Relaxed structures: Nb2BP

Films of Nb2BP with (11-20) faces were cut to different thicknesses. Each has the bulk's composition, and bare surfaces. Indices refer to the conventional cell of the ordered crystal (P63/mmc). The in-plane lattice was held at the bulk's, and all atoms relaxed.

The (11-20) surface of Nb2BP (P63/mmc), 5.0 Å film, relaxed in PBE (GPAW):
24
Lattice="11.7245 0 0 0 5.7828 0 0 0 16.3405" pbc="T T F"
P 2.931 0.752 6.407
P 8.793 5.031 6.407
B 0 2.891 6.555
B 5.862 2.891 6.555
Nb 7.044 1.003 6.652
Nb 10.543 1.003 6.652
Nb 1.182 4.78 6.652
Nb 4.68 4.78 6.652
B 0 0 8.17
B 5.862 0 8.17
Nb 1.312 1.897 8.17
Nb 4.55 1.897 8.17
P 8.793 1.887 8.17
P 2.931 3.896 8.17
Nb 7.174 3.886 8.17
Nb 10.413 3.886 8.17
Nb 7.044 1.003 9.688
Nb 10.543 1.003 9.688
Nb 1.182 4.78 9.688
Nb 4.68 4.78 9.688
B 0 2.891 9.785
B 5.862 2.891 9.785
P 2.931 0.752 9.933
P 8.793 5.031 9.933

The (11-20) surface of Nb2BP (P63/mmc), 6.7 Å film, relaxed in PBE (GPAW):
32
Lattice="11.7245 0 0 0 5.7828 0 0 0 18.0108" pbc="T T F"
P 2.931 0.764 6.389
P 8.793 5.019 6.389
B 0 2.891 6.542
B 5.862 2.891 6.542
Nb 7.096 1.022 6.7
Nb 10.491 1.022 6.7
Nb 1.234 4.761 6.7
Nb 4.629 4.761 6.7
Nb 1.265 1.911 8.132
Nb 4.598 1.911 8.132
Nb 7.127 3.872 8.132
Nb 10.46 3.872 8.132
B 0 0 8.193
B 5.862 0 8.193
P 8.793 1.936 8.186
P 2.931 3.847 8.186
P 2.931 0.956 9.825
B 0 2.891 9.818
B 5.862 2.891 9.818
P 8.793 4.827 9.825
Nb 7.127 0.98 9.879
Nb 10.46 0.98 9.879
Nb 1.265 4.802 9.879
Nb 4.598 4.802 9.879
Nb 1.234 1.869 11.311
Nb 4.629 1.869 11.311
Nb 7.096 3.914 11.311
Nb 10.491 3.914 11.311
B 0 0 11.469
B 5.862 0 11.469
P 8.793 2.127 11.622
P 2.931 3.655 11.622

The (11-20) surface of Nb2BP (P63/mmc), 8.4 Å film, relaxed in PBE (GPAW):
40
Lattice="11.7245 0 0 0 5.7828 0 0 0 19.6811" pbc="T T F"
P 2.931 0.77 6.397
P 8.793 5.013 6.397
B 0 2.891 6.557
B 5.862 2.891 6.557
Nb 7.092 1.014 6.688
Nb 10.494 1.014 6.688
Nb 1.23 4.769 6.688
Nb 4.632 4.769 6.688
Nb 1.266 1.912 8.142
Nb 4.596 1.912 8.142
Nb 7.129 3.871 8.142
Nb 10.458 3.871 8.142
B 0 0 8.175
B 5.862 0 8.175
P 8.793 1.94 8.162
P 2.931 3.843 8.162
P 2.931 0.966 9.841
Nb 7.075 0.971 9.841
Nb 10.512 0.971 9.841
B 0 2.891 9.841
B 5.862 2.891 9.841
Nb 1.213 4.811 9.841
Nb 4.65 4.811 9.841
P 8.793 4.817 9.841
B 0 0 11.506
B 5.862 0 11.506
Nb 1.266 1.912 11.539
Nb 4.596 1.912 11.539
P 8.793 1.94 11.519
P 2.931 3.843 11.519
Nb 7.129 3.871 11.539
Nb 10.458 3.871 11.539
Nb 7.092 1.014 12.993
Nb 10.494 1.014 12.993
Nb 1.23 4.769 12.993
Nb 4.632 4.769 12.993
B 0 2.891 13.124
B 5.862 2.891 13.124
P 2.931 0.77 13.285
P 8.793 5.013 13.285
